Crystal record: LaAg2Cd2 (I4/mmm)

This crystal was built from LaAg2Sn2 (I4/mmm) by replacing Sn by Cd.

The geometry is from r2SCAN (VASP, 450 eV cutoff) under symmetry constraints. Values from PBEsol (VASP), the machine-learned potential PET-MAD-S 1.6 and SG4 (VASP) follow a separate relaxation.

Computing times, on virtual CPUs of a shared AMD EPYC server
Method | k-points | One run
r2SCAN (VASP) | 9×9×9 | 3.6 min on 4 CPUs
PBEsol (VASP) | 9×9×9 | 3.5 min on 1 CPU
SG4 (VASP) | 9×9×9 | 2.8 min on 1 CPU
PET-MAD-S 1.6 | n/a | under 1 s on 1 CPU
One run is the wall time to compute the 5-atom cell from scratch, at fixed geometry with those k-points, plus any analysis of its bands, orbitals and charges, which differs between methods.

A machine-learned potential finds that this structure, once disturbed, distorts and gains at least 89 meV per atom. SG4 is a GGA for solids, built on the semiclassical atom's expansion to fourth order. The density of states is a broadened average over interpolated bands, and can be 20% or more from the value at the Fermi level itself.

The crystal is tetragonal (I4/mmm). Its primitive cell in JSON:
{"lattice_angstrom": [[-4.4416, 0.0, 0.0], [0.0, 4.4416, 0.0], [2.2208, -2.2208, -6.1358]], "species": ["Ag", "Ag", "Cd", "Cd", "La"], "fractional": [[0.75, 0.25, 0.5], [0.25, 0.75, 0.5], [0.614, 0.614, 0.2279], [0.386, 0.386, 0.7721], [0.0, 0.0, 0.0]]}

Property | Method and value
Formation energy (eV/atom) | r2SCAN gives −0.198, PBEsol gives −0.155, PET-MAD-S 1.6 gives −0.205, SG4 gives −0.141
Volume per atom (Å³) | r2SCAN gives 24.21, PBEsol gives 23.24, PET-MAD-S 1.6 gives 23.69, SG4 gives 23.30
Density of states at E_F (states/eV per atom) | r2SCAN gives 0.66, PBEsol gives 0.70, SG4 gives 0.70

It has no band gap in r2SCAN.

At 0 K, PET-MAD-S 1.6 finds almost no stiffness against one strain.